Relaxed structures: Hf2CO

One point defect at a time was put into Hf2CO: C vacancy; O vacancy; N interstitial. The perfect cell has 28 atoms. Its lattice was held, and the atoms relaxed.

A neutral C vacancy in Hf2CO (R-3m), 28-atom cell, relaxed in PBEsol:
{"group": "R-3", "cell": {"a": 8.542, "c": 15.917}, "sites": [["C", "18f", 0.0477, 0.8104, 0.6672], ["Hf", "6c", 0, 0, 0.2533], ["Hf", "18f", 0.0459, 0.8073, 0.409], ["Hf", "18f", 0.0461, 0.8116, 0.9211], ["O", "3b", 0, 0, 0.5], ["O", "18f", 0.0506, 0.7974, 0.1693]]}

A neutral O vacancy in Hf2CO (R-3m), 28-atom cell, relaxed in PBEsol:
{"group": "R-3", "cell": {"a": 8.542, "c": 15.917}, "sites": [["C", "3b", 0, 0, 0.5], ["C", "18f", 0.0472, 0.8087, 0.1668], ["Hf", "6c", 0, 0, 0.2419], ["Hf", "18f", 0.0475, 0.8078, 0.4231], ["Hf", "18f", 0.0484, 0.8083, 0.9122], ["O", "18f", 0.0435, 0.813, 0.6667]]}

A neutral N interstitial in Hf2CO (R-3m), 28-atom cell, relaxed in PBEsol:
29
Lattice="-3.2287 -3.7282 -5.3057 -4.843 0.932 5.3057 -1.6143 4.6602 -5.3057" pbc="T T T"
Hf -4.855 0.99 -6.694
O -3.227 2.018 -5.326
N -4.853 -0.583 -5.233
O -9.295 1.709 -5.208
O -6.468 1.955 -5.248
Hf -6.433 0.045 -3.888
Hf -3.291 0.07 -3.896
Hf -8.07 2.855 -3.851
Hf -1.594 2.894 -3.853
Hf -4.844 -2.653 -3.831
Hf -4.838 2.868 -3.849
C -1.628 1.001 -2.853
C -3.211 3.803 -2.66
C -6.49 -1.791 -2.62
C -3.232 -1.782 -2.629
C -8.056 1 -2.612
C -4.837 1.021 -2.607
C -6.454 3.788 -2.619
Hf -1.616 -0.895 -1.448
Hf -8.127 -0.841 -1.37
Hf -4.875 -0.849 -1.424
Hf -6.446 1.931 -1.396
Hf -3.161 1.948 -1.377
Hf -4.819 4.718 -1.436
O -1.605 0.886 -0.524
O -6.48 0.02 -0.02
O -4.808 2.843 -0.012
O -3.609 -0.132 0.101
Hf -4.84 0.987 1.453
